Relaxed structures: In5P4Sb

In In5P4Sb, a fraction x of the In atoms was replaced by Al. Every composition used one cell of 10 atoms with 5 of these sites, and the atoms and the lattice relaxed.

In5P4Sb (I-4), relaxed in HSE06:
{"group": "I-4", "cell": {"a": 9.519, "c": 6.03}, "sites": [["In", "2b", 0, 0, 0.5], ["In", "8g", 0.1068, 0.2886, 0.9785], ["P", "8g", 0.0997, 0.8051, 0.751], ["Sb", "2c", 0, 0.5, 0.25]]}

In5P4Sb (I-4), relaxed in HISS:
{"group": "I-4", "cell": {"a": 9.458, "c": 5.99}, "sites": [["In", "2b", 0, 0, 0.5], ["In", "8g", 0.1069, 0.2886, 0.9788], ["P", "8g", 0.0996, 0.805, 0.751], ["Sb", "2c", 0, 0.5, 0.25]]}

AlIn4P4Sb (P1), relaxed in PBEsol:
10
Lattice="-2.9515 -6.5841 -0.002 -2.9735 6.5939 0.0171 2.9793 -0.0144 -6.6306" pbc="T T T"
P -1.557 -1.959 -6.081
In -0.107 -3.968 -5.456
P 1.504 0.608 -4.676
In -2.816 -1.245 -3.984
Sb -1.579 3.305 -3.205
In 0.145 1.213 -2.607
P -1.387 -0.722 -1.922
Al -3.101 4.001 -1.167
P -4.368 2.051 -0.634
In -2.958 -0.005 -0.025

AlIn4P4Sb (P1), relaxed in r2SCAN:
10
Lattice="-2.9641 -6.6131 -0.0018 -2.9872 6.6234 0.0173 2.993 -0.0147 -6.6628" pbc="T T T"
P -1.568 -1.969 -6.112
In -0.103 -3.984 -5.481
P 1.51 0.613 -4.699
In -2.831 -1.25 -4.002
Sb -1.586 3.32 -3.22
In 0.143 1.219 -2.618
P -1.39 -0.732 -1.928
Al -3.111 4.018 -1.175
P -4.385 2.065 -0.64
In -2.972 -0.005 -0.025

AlIn4P4Sb (P1), relaxed in HISS:
10
Lattice="-2.9449 -6.5713 -0.0019 -2.9652 6.5804 0.0163 2.9711 -0.0137 -6.6151" pbc="T T T"
P -1.552 -1.957 -6.063
In -0.103 -3.959 -5.439
P 1.498 0.612 -4.665
In -2.815 -1.24 -3.976
Sb -1.568 3.298 -3.202
In 0.139 1.21 -2.6
P -1.387 -0.722 -1.918
Al -3.087 3.991 -1.17
P -4.359 2.044 -0.636
In -2.951 -0.005 -0.023

Al3In2P4Sb (P1), relaxed in PBEsol:
10
Lattice="-2.8978 -6.4202 -0.0082 -2.8694 6.4075 0.0186 2.8952 -0.007 -6.4395" pbc="T T T"
In 0.013 -0.045 -6.422
P -1.529 -1.998 -5.793
Al -0.127 -3.866 -5.28
P 1.634 0.606 -4.556
Al -2.737 -1.217 -3.897
Sb -1.525 3.298 -3.22
In 0.144 1.191 -2.572
P -1.43 -0.727 -1.966
Al -3.014 3.871 -1.126
P -4.335 1.991 -0.527

Al3In2P4Sb (P1), relaxed in r2SCAN:
10
Lattice="-2.9081 -6.4444 -0.0102 -2.8784 6.4311 0.0213 2.9057 -0.0091 -6.4594" pbc="T T T"
In 0.013 -0.046 -6.441
P -1.537 -2.012 -5.808
Al -0.123 -3.881 -5.295
P 1.647 0.61 -4.57
Al -2.75 -1.224 -3.911
Sb -1.528 3.309 -3.228
In 0.142 1.195 -2.579
P -1.436 -0.738 -1.975
Al -3.021 3.884 -1.13
P -4.35 2.005 -0.527

Al3In2P4Sb (P1), relaxed in HISS:
10
Lattice="-2.8907 -6.4093 -0.0091 -2.8636 6.3972 0.0186 2.8878 -0.0078 -6.4248" pbc="T T T"
In 0.012 -0.042 -6.408
P -1.524 -1.993 -5.779
Al -0.123 -3.861 -5.265
P 1.625 0.608 -4.544
Al -2.737 -1.214 -3.89
Sb -1.516 3.287 -3.213
In 0.139 1.188 -2.563
P -1.429 -0.727 -1.961
Al -3.003 3.864 -1.129
P -4.326 1.988 -0.531

Al4InP4Sb (I-4), relaxed in PBEsol:
{"group": "I-4", "cell": {"a": 8.966, "c": 5.69}, "sites": [["Al", "8g", 0.1073, 0.2903, 0.9755], ["In", "2b", 0, 0, 0.5], ["P", "8g", 0.1046, 0.7963, 0.7673], ["Sb", "2c", 0, 0.5, 0.25]]}

Al4InP4Sb (I-4), relaxed in r2SCAN:
{"group": "I-4", "cell": {"a": 8.991, "c": 5.706}, "sites": [["Al", "8g", 0.107, 0.2904, 0.9761], ["In", "2b", 0, 0, 0.5], ["P", "8g", 0.1047, 0.7957, 0.7678], ["Sb", "2c", 0, 0.5, 0.25]]}

Al4InP4Sb (I-4), relaxed in HISS:
{"group": "I-4", "cell": {"a": 8.949, "c": 5.678}, "sites": [["Al", "8g", 0.107, 0.2903, 0.9763], ["In", "2b", 0, 0, 0.5], ["P", "8g", 0.1044, 0.7963, 0.7668], ["Sb", "2c", 0, 0.5, 0.25]]}

Al5P4Sb (I-4), relaxed in HISS:
{"group": "I-4", "cell": {"a": 8.829, "c": 5.592}, "sites": [["Al", "2b", 0, 0, 0.5], ["Al", "8g", 0.1076, 0.2867, 0.9767], ["P", "8g", 0.0995, 0.8055, 0.7507], ["Sb", "2c", 0, 0.5, 0.25]]}
